Relaxed structures: Mn2VSbTe5

Sheets with different numbers of (0001) layers were taken from layered Mn2VSbTe5, stacked as in the bulk. Indices refer to the conventional cell of the ordered crystal (P3m1). Each sheet stands free in vacuum, and its atoms and in-plane lattice relaxed.

A sheet of Mn2VSbTe5 (P3m1), 1 layer, spin-polarized, relaxed in PBE+D3(BJ) (VASP):
9
Lattice="4.0135 0 0 -2.0068 3.4758 0 0 0 26.5456" pbc="T T F"
Te 0 2.317 6.511
Sb 0 0 8.325
Te 2.007 1.159 10.467
Mn 0 2.317 12.06
Te 0 0 13.676
Mn 2.007 1.159 15.294
Te 0 2.317 16.931
V 0 0 18.679
Te 2.007 1.159 20.055

A sheet of Mn2VSbTe5 (P3m1), 2 layers, spin-polarized, relaxed in PBE+D3(BJ) (VASP):
18
Lattice="4.0155 0 0 -2.0078 3.4775 0 0 0 42.8182" pbc="T T F"
Te 0 2.318 6.534
Sb 0 0 8.348
Te 2.008 1.159 10.488
Mn 0 2.318 12.08
Te 0 0 13.691
Mn 2.008 1.159 15.3
Te 0 2.318 16.944
V 0 0 18.64
Te 2.008 1.159 20.038
Te 0 2.318 22.755
Sb 0 0 24.556
Te 2.008 1.159 26.759
Mn 0 2.318 28.312
Te 0 0 29.952
Mn 2.008 1.159 31.568
Te 0 2.318 33.204
V 0 0 34.953
Te 2.008 1.159 36.328
